Relaxed structures: In6P3As2Sb

One point defect at a time was put into In6P3As2Sb: P vacancy (site 3 of 3); As interstitial. The perfect cell has 24 atoms. Its lattice was held, and the atoms relaxed.

In6P3As2Sb (Pm), relaxed in r2SCAN (VASP):
{"group": "Pm", "cell": {"a": 6.059, "b": 4.299, "c": 12.932, "beta": 90.03}, "sites": [["As", "1a", 0.9997, 0, 0.3231], ["As", "1b", 0.4993, 0.5, 0.4942], ["In", "1a", 0.2485, 0, 0.489], ["In", "1a", 0.2627, 0, 0.8495], ["In", "1a", 0.2629, 0, 0.1605], ["In", "1b", 0.7138, 0.5, 0.6737], ["In", "1b", 0.7473, 0.5, 0.3249], ["In", "1b", 0.7622, 0.5, 0.0026], ["P", "1a", 0.0011, 0, 0.0046], ["P", "1b", 0.4995, 0.5, 0.8453], ["P", "1b", 0.5025, 0.5, 0.1615], ["Sb", "1a", 0.0005, 0, 0.6712]]}

In6P3As2Sb (Pm), relaxed in PBEsol (VASP):
{"group": "Pm", "cell": {"a": 6.041, "b": 4.276, "c": 12.891, "beta": 90.03}, "sites": [["As", "1a", 0.9998, 0, 0.3228], ["As", "1b", 0.5001, 0.5, 0.4944], ["In", "1a", 0.2481, 0, 0.4888], ["In", "1a", 0.2627, 0, 0.8499], ["In", "1a", 0.2633, 0, 0.1601], ["In", "1b", 0.7127, 0.5, 0.6741], ["In", "1b", 0.7468, 0.5, 0.3245], ["In", "1b", 0.7623, 0.5, 0.0027], ["P", "1a", 0.0008, 0, 0.0046], ["P", "1b", 0.4995, 0.5, 0.8456], ["P", "1b", 0.5024, 0.5, 0.1613], ["Sb", "1a", 0.0015, 0, 0.6713]]}

A neutral P vacancy (site 3 of 3) in In6P3As2Sb (Pm), 24-atom cell, spin-polarized, relaxed in r2SCAN (VASP):
23
Lattice="-6.0586 4.2995 0.0013 6.0586 4.2995 -0.0013 0.0028 -4.2995 -12.9325" pbc="T T T"
P 2.995 2.15 -11.105
In -1.615 0.005 -11.016
In 4.444 -0.005 -11.017
P -3.062 2.15 -10.871
In 1.723 2.15 -8.812
Sb -0.011 -0.014 -8.698
Sb -0.011 4.313 -8.698
In -4.291 2.15 -8.546
As 3.013 2.15 -6.446
In -1.49 -0.017 -6.31
In -1.49 4.316 -6.31
As -3.007 2.15 -6.14
As 0.091 -0.099 -4.187
In 1.47 2.15 -4.244
As 0.091 4.399 -4.187
In -4.212 2.15 -3.603
In -1.626 4.33 -2.194
In 4.433 4.269 -2.195
P 2.956 2.15 -2.113
In 1.391 6.449 -0.265
P -0.069 0.025 -0.132
P -0.069 4.274 -0.132
In 1.419 2.15 -0.018

A neutral P vacancy (site 3 of 3) in In6P3As2Sb (Pm), 24-atom cell, spin-polarized, relaxed in PBEsol (VASP):
23
Lattice="-6.0406 4.2761 0.0015 6.0406 4.2761 -0.0015 0.0033 -4.2761 -12.8915" pbc="T T T"
P 2.979 2.138 -11.071
In -1.609 0.008 -11.002
In 4.432 -0.008 -11.003
P -3.06 2.138 -10.842
In 1.748 2.138 -8.778
Sb -0.012 -0.02 -8.679
Sb -0.012 4.296 -8.679
In -4.233 2.138 -8.509
As 2.999 2.138 -6.414
In -1.451 -0.031 -6.274
In -1.451 4.307 -6.274
As -2.973 2.138 -6.104
As 0.119 -0.139 -4.152
In 1.442 2.138 -4.211
As 0.119 4.415 -4.152
In -4.09 2.138 -3.521
In -1.693 4.241 -2.231
In 4.347 4.311 -2.232
P 2.952 2.138 -2.109
P -0.103 0.042 -0.173
P -0.103 4.234 -0.173
In 1.316 6.414 -0.217
In 1.406 2.138 -0.035

A neutral As interstitial in In6P3As2Sb (Pm), 24-atom cell, relaxed in r2SCAN (VASP):
25
Lattice="-6.0586 4.2995 0.0013 6.0586 4.2995 -0.0013 0.0028 -4.2995 -12.9325" pbc="T T T"
In -1.578 0.438 -11.287
As 2.402 3.164 -11.077
In 4.745 -0.046 -10.939
P -3.073 2.453 -10.943
P 3.671 1.878 -9.736
Sb -0.372 -0.487 -8.863
In -4.31 1.943 -8.761
Sb 0.305 3.861 -8.672
In 1.691 1.444 -8.193
As -3.023 2.165 -6.483
In -1.658 -0.076 -6.386
In -1.359 4.22 -6.422
As 3.088 1.968 -6.06
In -4.575 2.17 -4.359
As -0.072 -0.008 -4.272
As 0.062 4.269 -4.23
In 1.498 2.089 -4.022
P -3.032 2.24 -2.326
In -1.588 4.367 -2.204
In 4.392 4.367 -2.181
P 3.025 2.189 -2.004
In 1.425 6.586 -0.375
P -0.066 0.15 -0.196
P 0.044 4.437 -0.241
In 1.418 2.261 -0.026

A neutral As interstitial in In6P3As2Sb (Pm), 24-atom cell, relaxed in PBEsol (VASP):
25
Lattice="-6.0406 4.2761 0.0015 6.0406 4.2761 -0.0015 0.0033 -4.2761 -12.8915" pbc="T T T"
In -1.598 0.436 -11.263
As 2.355 3.144 -10.985
In 4.74 -0.037 -10.926
P -3.069 2.455 -10.905
P 3.677 1.849 -9.661
Sb -0.435 -0.555 -8.854
In -4.289 1.932 -8.726
Sb 0.35 3.802 -8.696
In 1.677 1.344 -8.144
As -3.011 2.203 -6.458
In -1.327 4.242 -6.455
In -1.661 -0.037 -6.372
As 3.081 1.983 -6.041
As -0.067 0.01 -4.268
In -4.558 2.169 -4.332
As 0.056 4.256 -4.237
In 1.502 2.095 -3.996
P -3.02 2.23 -2.301
In -1.588 4.351 -2.21
In 4.39 4.35 -2.179
P 3.024 2.189 -1.985
In 1.425 6.529 -0.351
P -0.042 0.139 -0.203
P 0.029 4.402 -0.245
In 1.413 2.248 -0.021
